Computed properties of TaNb2Al4Mo (Pmmm)

This crystal was built from TaNb2W4Mo (Pmmm; itself made from TaW3 by substitution) by replacing W by Al.

Our DFT code relaxed the cell in r2SCAN, with our DFT code's soft PAW datasets, plane waves to 500 eV, Gaussian smearing of 0.1 eV. A copy was also relaxed with the hybrid HSE06 (our DFT code), PBEsol (our DFT code) and the machine-learned potential SevenNet-0.

Computing times, on virtual CPUs of a shared AMD EPYC server
Method | k-points | One run
r2SCAN (our DFT code) | 9×9×6 | 56 s on 1 CPU
PBEsol (our DFT code) | 9×9×6 | 46 s on 1 CPU
r2SCAN (our DFT code, second run) | 9×9×6 | 40 s on 1 CPU
rMS-RPBEl (VASP) | 9×9×6 | not given
HSE06 (our DFT code) | 7×7×5 | 73 s on 4 CPUs
SevenNet-0 | n/a | under 1 s on 1 CPU
One run is the wall time to compute the 8-atom cell from scratch, at fixed geometry with those k-points, plus any analysis of its bands, orbitals and charges, which differs between methods.

The cell's proportions changed by 53% as it relaxed. HSE06 tends to make a metal's bands too wide and its moments too large, so a GGA is often nearer to measurement. The density of states is a broadened average over interpolated bands, and can be 20% or more from the value at the Fermi level itself.

Property | Method and value
Formation energy (eV/atom) | r2SCAN gives −0.256, HSE06 gives −0.267, PBEsol gives −0.206, SevenNet-0 gives −0.318
Volume per atom (Å³) | r2SCAN gives 16.24, HSE06 gives 16.13, PBEsol gives 16.00, SevenNet-0 gives 16.43
Bulk modulus (GPa) | r2SCAN gives 164, HSE06 gives 167, PBEsol gives 165, SevenNet-0 gives 160
Density of states at E_F (states/eV per atom) | r2SCAN gives 0.53, HSE06 gives 0.41, PBEsol gives 0.57
Shear modulus (GPa) | r2SCAN gives 66, HSE06 gives 75, PBEsol gives 62, SevenNet-0 gives 22
Debye temperature from elasticity (K) | r2SCAN gives 397, HSE06 gives 422, PBEsol gives 383, SevenNet-0 gives 230

It has no band gap in r2SCAN, and the states at the Fermi level are mainly Nb d and Mo d. It has none in HSE06 either.

At 0 K, PBEsol finds no imaginary vibration at the zone centre, though SevenNet-0 finds it unstable, with imaginary vibration in a supercell of 32 atoms (down to 45i cm⁻¹).

The crystal is orthorhombic (Pmmm). Its primitive cell in POSCAR format:
TaNb2Al4Mo
1.0
3.8386 0 0
0 4.0901 0
0 0 8.2729
Nb Mo Ta Al
2 1 1 4
Direct
0 0.5 0.7608
0 0.5 0.2392
0 0 0
0.5 0.5 0.5
0.5 0 0.2475
0.5 0 0.7525
0 0 0.5
0.5 0.5 0